Orthorhombic Ca2CuAuZn4Sn2 from first principles

Ca2CuAuZn4Sn2 was derived from SrAuZn2Sn (I4mm) by replacing Sr by Ca, then replacing 50% of the Au by Cu in an ordered pattern.

How was it computed?
PBEsol: plane-wave DFT, gave the structure
HSE06: hybrid DFT, relaxed for itself
HISS+SOC: hybrid DFT, relaxed for itself

Computing times, on virtual CPUs of a shared AMD EPYC server
Method | k-points | One run
PBEsol | 6×5×6 | 67 s on 1 CPU
r2SCAN | 6×5×6 | 79 s on 1 CPU
HSE06 | 6×5×6 | 97 s on 8 CPUs
HISS+SOC | 6×5×6 | 6.8 min on 16 CPUs
One run is the wall time to compute the 10-atom cell from scratch, at fixed geometry with those k-points, plus any analysis of its bands, orbitals and charges, which differs between methods.

HSE06 tends to make a metal's bands too wide and its moments too large, so a GGA is often nearer to measurement. HISS+SOC tends to make a metal's bands too wide and its moments too large, so a GGA is often nearer to measurement. HISS is a doubly range-separated hybrid on PBE, with exact exchange only at middle range. The density of states is a broadened average over interpolated bands, and can be 20% or more from the value at the Fermi level itself.

Where are the atoms?
The crystal is orthorhombic (Amm2). Its primitive cell in extended XYZ format, in Å:
10
Lattice="4.2119 4.2119 0 -4.2402 4.2402 0 -2.1059 -2.1059 5.6602" pbc="T T T"
Zn -0.053 2.246 2.996
Zn -4.188 1.995 2.996
Zn -2.246 0.053 2.996
Zn -1.995 4.188 2.996
Ca 2.106 2.106 5.536
Ca -2.12 2.12 5.584
Sn 2.106 2.106 1.372
Sn -2.12 2.12 1.262
Cu -0.014 4.226 4.431
Au 0 0 4.309

What does the calculation predict?
Property | PBEsol | HSE06 | HISS+SOC
Formation energy (eV/atom) | −0.340 | −0.334 | n/a
Volume per atom (Å³) | 20.22 | 21.24 | 21.02
Bulk modulus (GPa) | 68 | n/a | n/a
Density of states within 0.4 eV of E_F (states/eV per atom) | 0.41 | 0.35 | 0.33
Shear modulus (GPa) | 20 | n/a | n/a
Debye temperature from elasticity (K) | 207 | n/a | n/a

It has no band gap in PBEsol. It has none in HSE06 or HISS+SOC either.

What is known of its stability?
At 0 K, PBEsol finds no imaginary vibration at the zone centre. Its PBEsol energy of mixing from CaAuZn2Sn and CaCuZn2Sn in the I4mm structure is −3 meV/atom.